Relaxed structures: NaH

A uniaxial stress strained NaH along [001]. Positive strain is tensile. The atoms and the rest of the lattice relaxed, so that the only stress is the imposed one.

NaH (Fm-3m), relaxed in PBE+D3(BJ) (Quantum ESPRESSO):
{"group": "Fm-3m", "cell": {"a": 4.724}, "sites": [["H", "4b", 0, 0, 0.5], ["Na", "4a", 0, 0, 0]]}

NaH (Fm-3m), -2.4% uniaxial strain along [001], relaxed in PBEsol (VASP):
{"group": "I4/mmm", "cell": {"a": 3.406, "c": 4.677}, "sites": [["H", "2b", 0, 0, 0.5], ["Na", "2a", 0, 0, 0]]}

NaH (Fm-3m), -2.4% uniaxial strain along [001], relaxed in PBE+D3(BJ) (Quantum ESPRESSO):
{"group": "I4/mmm", "cell": {"a": 3.356, "c": 4.611}, "sites": [["H", "2b", 0, 0, 0.5], ["Na", "2a", 0, 0, 0]]}

NaH (Fm-3m), -2.4% uniaxial strain along [001], relaxed in LDA (SIESTA):
{"group": "I4/mmm", "cell": {"a": 3.337, "c": 4.585}, "sites": [["H", "2b", 0, 0, 0.5], ["Na", "2a", 0, 0, 0]]}

NaH (Fm-3m), -1.2% uniaxial strain along [001], relaxed in PBEsol (VASP):
{"group": "I4/mmm", "cell": {"a": 3.397, "c": 4.734}, "sites": [["H", "2b", 0, 0, 0.5], ["Na", "2a", 0, 0, 0]]}

NaH (Fm-3m), -1.2% uniaxial strain along [001], relaxed in PBE+D3(BJ) (Quantum ESPRESSO):
{"group": "I4/mmm", "cell": {"a": 3.348, "c": 4.668}, "sites": [["H", "2b", 0, 0, 0.5], ["Na", "2a", 0, 0, 0]]}

NaH (Fm-3m), -1.2% uniaxial strain along [001], relaxed in LDA (SIESTA):
{"group": "I4/mmm", "cell": {"a": 3.329, "c": 4.641}, "sites": [["H", "2b", 0, 0, 0.5], ["Na", "2a", 0, 0, 0]]}

NaH (Fm-3m), +1.2% uniaxial strain along [001], relaxed in PBEsol (VASP):
{"group": "I4/mmm", "cell": {"a": 3.38, "c": 4.849}, "sites": [["H", "2b", 0, 0, 0.5], ["Na", "2a", 0, 0, 0]]}

NaH (Fm-3m), +1.2% uniaxial strain along [001], relaxed in PBE+D3(BJ) (Quantum ESPRESSO):
{"group": "I4/mmm", "cell": {"a": 3.334, "c": 4.781}, "sites": [["H", "2b", 0, 0, 0.5], ["Na", "2a", 0, 0, 0]]}

NaH (Fm-3m), +1.2% uniaxial strain along [001], relaxed in LDA (SIESTA):
{"group": "I4/mmm", "cell": {"a": 3.314, "c": 4.754}, "sites": [["H", "2b", 0, 0, 0.5], ["Na", "2a", 0, 0, 0]]}

NaH (Fm-3m), +2.4% uniaxial strain along [001], relaxed in PBEsol (VASP):
{"group": "I4/mmm", "cell": {"a": 3.372, "c": 4.907}, "sites": [["H", "2b", 0, 0, 0.5], ["Na", "2a", 0, 0, 0]]}

NaH (Fm-3m), +2.4% uniaxial strain along [001], relaxed in PBE+D3(BJ) (Quantum ESPRESSO):
{"group": "I4/mmm", "cell": {"a": 3.327, "c": 4.838}, "sites": [["H", "2b", 0, 0, 0.5], ["Na", "2a", 0, 0, 0]]}

NaH (Fm-3m), +2.4% uniaxial strain along [001], relaxed in LDA (SIESTA):
{"group": "I4/mmm", "cell": {"a": 3.307, "c": 4.81}, "sites": [["H", "2b", 0, 0, 0.5], ["Na", "2a", 0, 0, 0]]}

NaH (Fm-3m), +2.4% uniaxial strain along [001], other dimensions held, relaxed in PBEsol (VASP):
{"group": "I4/mmm", "cell": {"a": 3.388, "c": 4.907}, "sites": [["H", "2b", 0, 0, 0.5], ["Na", "2a", 0, 0, 0]]}

NaH (Fm-3m), +2.4% uniaxial strain along [001], other dimensions held, relaxed in PBE+D3(BJ) (Quantum ESPRESSO):
{"group": "I4/mmm", "cell": {"a": 3.341, "c": 4.838}, "sites": [["H", "2b", 0, 0, 0.5], ["Na", "2a", 0, 0, 0]]}

NaH (Fm-3m), +2.4% uniaxial strain along [001], other dimensions held, relaxed in LDA (SIESTA):
{"group": "I4/mmm", "cell": {"a": 3.322, "c": 4.81}, "sites": [["H", "2b", 0, 0, 0.5], ["Na", "2a", 0, 0, 0]]}
